Relaxed structures: Zn4Te3Se

In Zn4Te3Se, a fraction x of the Te atoms was replaced by S. Every composition used one cell of 8 atoms with 3 of these sites, and the atoms and the lattice relaxed.

Zn4Te3Se (P-43m), relaxed in PBEsol+D3(BJ) (SIESTA):
{"group": "P-43m", "cell": {"a": 5.961}, "sites": [["Se", "1b", 0.5, 0.5, 0.5], ["Te", "3d", 0, 0, 0.5], ["Zn", "4e", 0.2599, 0.2599, 0.2599]]}

Zn4Te2SeS (P-42m), relaxed in PBE+D3 (GPAW):
{"group": "P-42m", "cell": {"a": 5.819, "c": 5.783}, "sites": [["S", "1b", 0.5, 0.5, 0.5], ["Se", "1c", 0, 0, 0.5], ["Te", "2e", 0, 0.5, 0], ["Zn", "4n", 0.2571, 0.2571, 0.7252]]}

Zn4Te2SeS (P-42m), relaxed in SCAN (GPAW):
{"group": "P-42m", "cell": {"a": 5.803, "c": 5.773}, "sites": [["S", "1b", 0.5, 0.5, 0.5], ["Se", "1c", 0, 0, 0.5], ["Te", "2e", 0, 0.5, 0], ["Zn", "4n", 0.2568, 0.2568, 0.7263]]}

Zn4Te2SeS (P-42m), relaxed in PBEsol+D3(BJ) (SIESTA):
{"group": "P-42m", "cell": {"a": 5.79, "c": 5.769}, "sites": [["S", "1b", 0.5, 0.5, 0.5], ["Se", "1c", 0, 0, 0.5], ["Te", "2e", 0, 0.5, 0], ["Zn", "4n", 0.2577, 0.2577, 0.7236]]}

Zn4TeSeS2 (P-42m), relaxed in SCAN (GPAW):
{"group": "P-42m", "cell": {"a": 5.621, "c": 5.612}, "sites": [["S", "2e", 0, 0.5, 0], ["Se", "1c", 0, 0, 0.5], ["Te", "1b", 0.5, 0.5, 0.5], ["Zn", "4n", 0.2419, 0.2419, 0.7713]]}

Zn4TeSeS2 (P-42m), relaxed in PBEsol+D3(BJ) (SIESTA):
{"group": "P-42m", "cell": {"a": 5.607, "c": 5.596}, "sites": [["S", "2e", 0, 0.5, 0], ["Se", "1c", 0, 0, 0.5], ["Te", "1b", 0.5, 0.5, 0.5], ["Zn", "4n", 0.2414, 0.2414, 0.7735]]}

Zn4SeS3 (P-43m), relaxed in PBE+D3 (GPAW):
{"group": "P-43m", "cell": {"a": 5.449}, "sites": [["S", "3d", 0, 0, 0.5], ["Se", "1b", 0.5, 0.5, 0.5], ["Zn", "4e", 0.2436, 0.2436, 0.2436]]}

Zn4SeS3 (P-43m), relaxed in SCAN (GPAW):
{"group": "P-43m", "cell": {"a": 5.438}, "sites": [["S", "3d", 0, 0, 0.5], ["Se", "1b", 0.5, 0.5, 0.5], ["Zn", "4e", 0.2437, 0.2437, 0.2437]]}

Zn4SeS3 (P-43m), relaxed in PBEsol+D3(BJ) (SIESTA):
{"group": "P-43m", "cell": {"a": 5.421}, "sites": [["S", "3d", 0, 0, 0.5], ["Se", "1b", 0.5, 0.5, 0.5], ["Zn", "4e", 0.2429, 0.2429, 0.2429]]}
